Computed properties of Ti5NiSnGe (Amm2)

Ti5NiSnGe was derived from Mn5NiSnGe (Amm2; itself made from Mn3Sn by substitution) by replacing Mn by Ti.

How was it computed?
VASP relaxed the cell in PBE, with PBE PAW potentials (Ti_sv, Ni, Ge_d, Sn_d), a 500 eV cutoff, Gaussian smearing of 0.1 eV. A copy was also relaxed with the machine-learned potential PET-OMat-S.

Computing times, on virtual CPUs of a shared server
Method | k-points | One run
PBE (VASP) | 9×9×9 | 2.3 min on 6 CPUs
PET-OMat-S | n/a | under 1 s on 1 CPU
One run is the wall time to compute the 8-atom cell from scratch, at fixed geometry with those k-points, plus any analysis of its bands, orbitals and charges, which differs between methods.

The density of states is a broadened average over interpolated bands, and can be 20% or more from the value at the Fermi level itself. The properties listed below are for a state with no moment on Ni.

What does the calculation predict?
Method | Formation energy (eV/atom) | Volume per atom (Å³) | Density of states at E_F (states/eV per atom)
PBE | −0.322 | 16.53 | 1.06
PET-OMat-S | −0.322 | 16.46 | n/a

It has no band gap in PBE, and the states at the Fermi level are mainly Ti d.

What is known of its stability?
At 0 K, PET-OMat-S finds it unstable, with imaginary vibration at the zone centre (down to 28i cm⁻¹).

Where are the atoms?
{"space_group": "Amm2 (No. 38)", "abc_angstrom": [4.56, 6.193, 9.363], "angles": [90, 90, 90], "sites": [["Ti", "2a", 0, 0, 0.1407], ["Ti", "4d", 0, 0.2354, 0.392], ["Ti", "4e", 0.5, 0.2505, 0.0964], ["Ni", "2b", 0.5, 0, 0.8942], ["Ge", "2b", 0.5, 0, 0.3308], ["Sn", "2a", 0, 0, 0.6574]]}